Relaxed structures: LuScNb2Si2

The Lu and Sc atoms of LuScNb2Si2 were arranged in different patterns on the sites that they share. All patterns used one cell of 24 atoms with 8 of these sites, and the atoms and the lattice relaxed.

LuScNb2Si2 (Pmma), relaxed in r2SCAN:
{"group": "Pmma", "cell": {"a": 5.565, "b": 5.565, "c": 7.432}, "sites": [["Lu", "2f", 0.25, 0.5, 0.6453], ["Nb", "4g", 0, 0.2487, 0], ["Sc", "2e", 0.25, 0, 0.3501], ["Si", "2e", 0.25, 0, 0.7437], ["Si", "2f", 0.25, 0.5, 0.2525]]}

LuScNb2Si2 (Pmma), relaxed in PBEsol:
{"group": "Pmma", "cell": {"a": 5.497, "b": 5.497, "c": 7.403}, "sites": [["Lu", "2f", 0.25, 0.5, 0.643], ["Nb", "4g", 0, 0.2488, 0], ["Sc", "2e", 0.25, 0, 0.3522], ["Si", "2e", 0.25, 0, 0.7429], ["Si", "2f", 0.25, 0.5, 0.2529]]}

LuScNb2Si2 (Ima2), relaxed in PBEsol:
{"group": "Ima2", "cell": {"a": 7.385, "b": 8.159, "c": 14.802}, "sites": [["Lu", "4a", 0, 0, 0.6781], ["Lu", "4b", 0.25, 0.749, 0.8216], ["Nb", "4b", 0.25, 0.0001, 0.5038], ["Nb", "4b", 0.25, 0.0001, 0.005], ["Nb", "8c", 0.0014, 0.2499, 0.9956], ["Sc", "4a", 0, 0, 0.1761], ["Sc", "4b", 0.25, 0.2491, 0.3241], ["Si", "4a", 0, 0, 0.3717], ["Si", "4a", 0, 0, 0.8735], ["Si", "4b", 0.25, 0.2468, 0.1285], ["Si", "4b", 0.25, 0.7471, 0.6264]]}

LuScNb2Si2 (P21/m), relaxed in r2SCAN:
{"group": "P2_1/m", "cell": {"a": 7.5, "b": 4.099, "c": 8.336, "beta": 116.68}, "sites": [["Lu", "2e", 0.1989, 0.25, 0.6451], ["Nb", "2e", 0.1203, 0.25, 0.9923], ["Nb", "2e", 0.3782, 0.75, 0.0081], ["Sc", "2e", 0.3012, 0.75, 0.3511], ["Si", "2e", 0.0051, 0.25, 0.2533], ["Si", "2e", 0.4988, 0.25, 0.2559]]}

LuScNb2Si2 (P21/m), relaxed in PBEsol:
{"group": "P2_1/m", "cell": {"a": 7.382, "b": 4.08, "c": 8.268, "beta": 116.47}, "sites": [["Lu", "2e", 0.1984, 0.25, 0.6441], ["Nb", "2e", 0.1196, 0.25, 0.9909], ["Nb", "2e", 0.3786, 0.75, 0.0089], ["Sc", "2e", 0.302, 0.75, 0.3526], ["Si", "2e", 0.0057, 0.25, 0.2536], ["Si", "2e", 0.4985, 0.25, 0.2561]]}
